Crystal record: Rb2Sc2Cr2O7 (P-3m1)

The starting structure is that of Rb2Sb2Al2O7 (P-3m1), with Al replaced by Cr, and Sb replaced by Sc.

Method
VASP relaxed the atoms and the lattice in PBE+U, with PBE PAW potentials (O, Sc_sv, Cr_pv, Rb_sv), a 520 eV cutoff, Gaussian smearing of 0.05 eV, U = 3.7 eV on Cr d and 4×4×3 k-points along the computed cell's own vectors. r2SCAN was run once at that geometry, with no U, from the same starting spins. Its potential for Cr has the 3p shell in the core. The spins are collinear and spin–orbit coupling is left out, so no moment has an orbital part. An atom's moment is the part within a sphere round it, so the atoms' moments needn't add up to the cell's. In a test, such moments on V to Ni lay typically 0.2 to 0.4 μB from measured ordered moments. In a test, a search of spin orders like the one below ended with antiparallel spins for three in four known antiferromagnets, and with parallel ones for seven in eight ferromagnets.

Computing times, on virtual CPUs of a shared Intel Xeon server
Method | k-points | Work | Runs | Total CPU time
PBE+U (VASP) | 4×4×3 | 1 cell of 13 atoms, relaxed | 10 | 10 h
r2SCAN (VASP) | 4×4×3 | 1 cell of 13 atoms, fixed geometry | 1 | 15 min
A total includes any relaxation, mostly from another method's geometry, and further runs for band edges, spin states, other properties or references, whose cells and meshes can differ.

A machine-learned potential finds that the relaxed structure, once disturbed, distorts and gains about 210 meV per atom or more. In a metal, r2SCAN tends to overstate moments. The PBE+U formation energy is against the pure elements, each relaxed by the same method but with no U on Cr. It includes the fitted corrections of Wang et al. (2021) that the Materials Project uses: −0.687 eV for each O and −1.999 eV for each Cr. In a test on known compounds, such values lay typically 0.05 eV per atom from measured enthalpies, and over 0.18 in one case of ten. It doesn't show whether the crystal is stable against other compounds.

Structure
The crystal is trigonal (P-3m1). Its 13-atom cell in POSCAR format:
Rb2Sc2Cr2O7
1.0
6.0223 0 0
-3.0111 5.2155 0
0 0 8.787
O Sc Cr Rb
7 2 2 2
Direct
0.3324 0.1662 0.7168
0.1662 0.8338 0.2832
0.8338 0.1662 0.7168
0.8338 0.6676 0.7168
0.6676 0.8338 0.2832
0 0 0
0.1662 0.3324 0.2832
0.3333 0.6667 0.1893
0.6667 0.3333 0.8107
0 0 0.7891
0 0 0.2109
0.6667 0.3333 0.3952
0.3333 0.6667 0.6048

Spin moments in μB, in the same order of atoms:
PBE+U: −0.02 −0.02 −0.02 −0.02 −0.02 −0.12 −0.02 0.12 0.12 2.57 2.57 0.00 0.00
r2SCAN: 0.01 0.01 0.01 0.01 0.01 −0.06 0.01 0.15 0.15 2.41 2.41 0.00 0.00

Results
Property | Method and value
Net spin moment of the 13-atom cell | PBE+U gives 5.87 μB, r2SCAN gives 5.96 μB
Formation energy | PBE+U gives −2.335 eV/atom
Volume | PBE+U gives 21.23 Å³ per atom

In PBE+U the state given has parallel spins, and no gap or one of under 0.1 eV. Its spins started with sizes of 4 μB on Cr. The crystal was first relaxed from a start with parallel spins, and two other patterns of signs were then tried at that geometry. The first state is the one given. The nearest other had antiparallel spins that cancel, and lay 6 meV per atom of Cr above it. So small a difference leaves the true order open. The relaxation kept the symmetry of the atoms and their starting spins. Any distortions of under 0.02 Å were then averaged out.